Monoclinic MgMn2Hg2Te5 from first principles

MgMn2Hg2Te5 was modelled from MgCd2Hg2Te5 (Cm; itself made from CdTe by substitution) by replacing Cd by Mn.

Method
Structure relaxed by r2SCAN in the program VASP. Also run on that structure: the hybrid HSE06 (VASP). Relaxed separately: PBEsol (VASP).

Computing times, on virtual CPUs of a shared AMD EPYC server
Method | k-points | One run
r2SCAN (VASP) | 6×6×6 | not given
PBEsol (VASP) | 6×6×6 | not given
HSE06 (VASP) | 3×3×3 | not given
PBEsol+DMFT (w2dynamics) | 8×8×8 | 32 min on 16 CPUs
One run is the wall time to compute the 10-atom cell from scratch, at fixed geometry with those k-points, plus any analysis of its bands, orbitals and charges, which differs between methods. DMFT's k-points and times are for primitive cells, which can have fewer atoms, and one run covers its bands and all the iterations of its loop.

Spin-orbit coupling is left out of the properties listed below, though the crystal holds Hg and Te. The formation energy's elemental references include antiferromagnetic fcc Mn. The spins were started parallel, and another order may lie lower.

Structure
The crystal is monoclinic (Cm). Its primitive cell in extended XYZ format, in Å:
10
Lattice="0 -4.5941 0 -7.5387 2.2971 0.0104 -2.0427 2.2971 -9.7186" pbc="T T T"
Mg -6.176 2.297 -7.731
Mn -7.527 2.297 -0.011
Mn -6.823 0 -3.843
Te -1.975 -2.297 -4.37
Te -8.899 2.297 -8.372
Te -6.235 2.297 -2.442
Te -5.55 0 -6.27
Te -2.694 0 -0.407
Hg -3.429 -2.297 -1.926
Hg -2.722 0 -5.873

Mg has 4 Te at 2.79 to 2.80 Å; Mn has 4 Te at 2.73 to 2.75 Å; Hg has 4 Te at 2.84 to 2.86 Å.

Properties
Property | Method and value
Band gap (eV) | r2SCAN gives 0.69, HSE06 gives 1.18, PBEsol gives 0.11
Formation energy (eV/atom) | r2SCAN gives −0.515, PBEsol gives −0.177
Spin moment per atom (μB) | r2SCAN gives 1.00, HSE06 gives 1.00, PBEsol gives 1.00
Volume per atom (Å³) | r2SCAN gives 33.67, PBEsol gives 32.44
Harmonic-mean electron mass (m_e) | r2SCAN gives 0.079

In r2SCAN the valence edge is mainly Te p and Mn d; the conduction edge is mainly Hg s and Te s. Dynamical mean-field theory (PBEsol+DMFT in w2dynamics; U = 6 eV and J = 0.76 eV on Mn d; a static U of 2 eV on Te p) describes the paramagnet at 600 K. Such results depend on U and J, and a gap is typically 0.6 eV off. The paramagnet is an insulator, whose states are 11% Mn d just below the gap and 1% just above. It has a gap of about 1.0 eV and unscreened d moments of up to 4.8 μB.

Stability
At 0 K, the machine-learned potential PET-OMat-S finds no imaginary vibration in a supercell of 40 atoms.